Relaxed structures: Ba2HfZrO6

In Ba2HfZrO6, one Hf atom in 4 was replaced by Sc or Nb. All runs used one cell of 40 atoms, in which the atoms and the lattice relaxed.

Sc substituting for Hf in Ba2HfZrO6 (P4/mmm), 1 in 4, spin-polarized, relaxed in r2SCAN:
{"group": "I4/mmm", "cell": {"a": 8.388, "c": 16.77}, "sites": [["Ba", "16m", 0.2469, 0.2469, 0.1232], ["Hf", "2b", 0, 0, 0.5], ["Hf", "4c", 0, 0.5, 0], ["O", "4e", 0, 0, 0.1262], ["O", "4e", 0, 0, 0.3761], ["O", "8g", 0, 0.5, 0.1245], ["O", "8i", 0, 0.2527, 0], ["O", "8j", 0, 0.2497, 0.5], ["O", "16n", 0, 0.2504, 0.2501], ["Sc", "2a", 0, 0, 0], ["Zr", "4d", 0, 0.5, 0.25], ["Zr", "4e", 0, 0, 0.2503]]}

Sc substituting for Hf in Ba2HfZrO6 (P4/mmm), 1 in 4, spin-polarized, relaxed in PBEsol:
{"group": "I4/mmm", "cell": {"a": 8.341, "c": 16.679}, "sites": [["Ba", "16m", 0.2466, 0.2466, 0.1232], ["Hf", "2b", 0, 0, 0.5], ["Hf", "4c", 0, 0.5, 0], ["O", "4e", 0, 0, 0.126], ["O", "4e", 0, 0, 0.3759], ["O", "8g", 0, 0.5, 0.1247], ["O", "8i", 0, 0.2522, 0], ["O", "8j", 0, 0.2497, 0.5], ["O", "16n", 0, 0.2504, 0.25], ["Sc", "2a", 0, 0, 0], ["Zr", "4d", 0, 0.5, 0.25], ["Zr", "4e", 0, 0, 0.2502]]}

Nb substituting for Hf in Ba2HfZrO6 (P4/mmm), 1 in 4, spin-polarized, relaxed in r2SCAN:
{"group": "I4/mmm", "cell": {"a": 8.36, "c": 16.746}, "sites": [["Ba", "16m", 0.2496, 0.2496, 0.1246], ["Hf", "2b", 0, 0, 0.5], ["Hf", "4c", 0, 0.5, 0], ["Nb", "2a", 0, 0, 0], ["O", "4e", 0, 0, 0.1219], ["O", "4e", 0, 0, 0.3754], ["O", "8g", 0, 0.5, 0.1241], ["O", "8i", 0, 0.2458, 0], ["O", "8j", 0, 0.2504, 0.5], ["O", "16n", 0, 0.2499, 0.2492], ["Zr", "4d", 0, 0.5, 0.25], ["Zr", "4e", 0, 0, 0.2496]]}

Nb substituting for Hf in Ba2HfZrO6 (P4/mmm), 1 in 4, spin-polarized, relaxed in PBEsol:
{"group": "I4/mmm", "cell": {"a": 8.312, "c": 16.65}, "sites": [["Ba", "16m", 0.2498, 0.2498, 0.1249], ["Hf", "2b", 0, 0, 0.5], ["Hf", "4c", 0, 0.5, 0], ["Nb", "2a", 0, 0, 0], ["O", "4e", 0, 0, 0.1212], ["O", "4e", 0, 0, 0.3751], ["O", "8g", 0, 0.5, 0.1242], ["O", "8i", 0, 0.2451, 0], ["O", "8j", 0, 0.2504, 0.5], ["O", "16n", 0, 0.2498, 0.2488], ["Zr", "4d", 0, 0.5, 0.25], ["Zr", "4e", 0, 0, 0.2495]]}
